Relaxed structures: W2MoVS8

Biaxial strain was applied to W2MoVS8 in the (010) plane. Positive strain is tensile. Indices refer to the conventional cell of the ordered crystal (Pmm2). The atoms and the rest of the lattice relaxed, so that the only stress is the imposed one.

W2MoVS8 (Pmm2), -1% biaxial strain in the (010) plane, relaxed in PBE+D3(BJ) (GPAW):
{"group": "Pmm2", "cell": {"a": 3.12, "b": 11.942, "c": 5.409}, "sites": [["Mo", "1c", 0.5, 0, 0.167], ["S", "2g", 0, 0.1323, 0.3329], ["S", "2g", 0, 0.3724, 0.674], ["S", "2h", 0.5, 0.1322, 0.8329], ["S", "2h", 0.5, 0.3711, 0.1606], ["V", "1d", 0.5, 0.5, 0.8301], ["W", "1a", 0, 0, 0.6653], ["W", "1b", 0, 0.5, 0.3367]]}

W2MoVS8 (Pmm2), -2% biaxial strain in the (010) plane, relaxed in PBE+D3(BJ) (GPAW):
{"group": "Pmm2", "cell": {"a": 3.088, "b": 11.985, "c": 5.354}, "sites": [["Mo", "1c", 0.5, 0, 0.1669], ["S", "2g", 0, 0.1328, 0.3327], ["S", "2g", 0, 0.3718, 0.6743], ["S", "2h", 0.5, 0.1327, 0.833], ["S", "2h", 0.5, 0.3706, 0.1603], ["V", "1d", 0.5, 0.5, 0.8299], ["W", "1a", 0, 0, 0.6653], ["W", "1b", 0, 0.5, 0.337]]}

W2MoVS8 (Pmm2), -3% biaxial strain in the (010) plane, relaxed in PBE+D3(BJ) (GPAW):
{"group": "Pmm2", "cell": {"a": 3.057, "b": 12.03, "c": 5.299}, "sites": [["Mo", "1c", 0.5, 0, 0.1668], ["S", "2g", 0, 0.1334, 0.3326], ["S", "2g", 0, 0.3713, 0.6747], ["S", "2h", 0.5, 0.1332, 0.8331], ["S", "2h", 0.5, 0.3702, 0.1601], ["V", "1d", 0.5, 0.5, 0.8296], ["W", "1a", 0, 0, 0.6653], ["W", "1b", 0, 0.5, 0.3373]]}

W2MoVS8 (Pmm2), -3% biaxial strain in the (010) plane, other dimensions held, relaxed in PBE+D3(BJ) (GPAW):
{"group": "Pmm2", "cell": {"a": 3.057, "b": 11.903, "c": 5.299}, "sites": [["Mo", "1c", 0.5, 0, 0.1669], ["S", "2g", 0, 0.1346, 0.3327], ["S", "2g", 0, 0.3702, 0.6746], ["S", "2h", 0.5, 0.1345, 0.8332], ["S", "2h", 0.5, 0.369, 0.16], ["V", "1d", 0.5, 0.5, 0.8298], ["W", "1a", 0, 0, 0.6654], ["W", "1b", 0, 0.5, 0.337]]}
